Relaxed structures: CoNiSi4

In CoNiSi4, one Ni atom in 4 was replaced by Cu, Pt or Au. All runs used one cell of 24 atoms, in which the atoms and the lattice relaxed.

Cu substituting for Ni in CoNiSi4 (P4/mmm), 1 in 4, relaxed in r2SCAN (VASP):
{"group": "I4/mmm", "cell": {"a": 7.571, "c": 10.685}, "sites": [["Co", "8f", 0.25, 0.25, 0.25], ["Cu", "2a", 0, 0, 0], ["Ni", "2b", 0, 0, 0.5], ["Ni", "4c", 0, 0.5, 0], ["Si", "16n", 0, 0.2489, 0.3736], ["Si", "16n", 0, 0.2547, 0.1294]]}

Cu substituting for Ni in CoNiSi4 (P4/mmm), 1 in 4, relaxed in PBEsol (VASP):
{"group": "I4/mmm", "cell": {"a": 7.58, "c": 10.683}, "sites": [["Co", "8f", 0.25, 0.25, 0.25], ["Cu", "2a", 0, 0, 0], ["Ni", "2b", 0, 0, 0.5], ["Ni", "4c", 0, 0.5, 0], ["Si", "16n", 0, 0.2489, 0.3736], ["Si", "16n", 0, 0.2546, 0.1293]]}

Pt substituting for Ni in CoNiSi4 (P4/mmm), 1 in 4, relaxed in r2SCAN (VASP):
{"group": "I4/mmm", "cell": {"a": 7.591, "c": 10.827}, "sites": [["Co", "8f", 0.25, 0.25, 0.25], ["Ni", "2b", 0, 0, 0.5], ["Ni", "4c", 0, 0.5, 0], ["Pt", "2a", 0, 0, 0], ["Si", "16n", 0, 0.2488, 0.3735], ["Si", "16n", 0, 0.2599, 0.1325]]}

Au substituting for Ni in CoNiSi4 (P4/mmm), 1 in 4, relaxed in r2SCAN (VASP):
{"group": "I4/mmm", "cell": {"a": 7.619, "c": 10.856}, "sites": [["Au", "2a", 0, 0, 0], ["Co", "8f", 0.25, 0.25, 0.25], ["Ni", "2b", 0, 0, 0.5], ["Ni", "4c", 0, 0.5, 0], ["Si", "16n", 0, 0.2478, 0.374], ["Si", "16n", 0, 0.2639, 0.1344]]}

Au substituting for Ni in CoNiSi4 (P4/mmm), 1 in 4, relaxed in PBEsol (VASP):
{"group": "I4/mmm", "cell": {"a": 7.63, "c": 10.863}, "sites": [["Au", "2a", 0, 0, 0], ["Co", "8f", 0.25, 0.25, 0.25], ["Ni", "2b", 0, 0, 0.5], ["Ni", "4c", 0, 0.5, 0], ["Si", "16n", 0, 0.2477, 0.374], ["Si", "16n", 0, 0.2639, 0.1344]]}
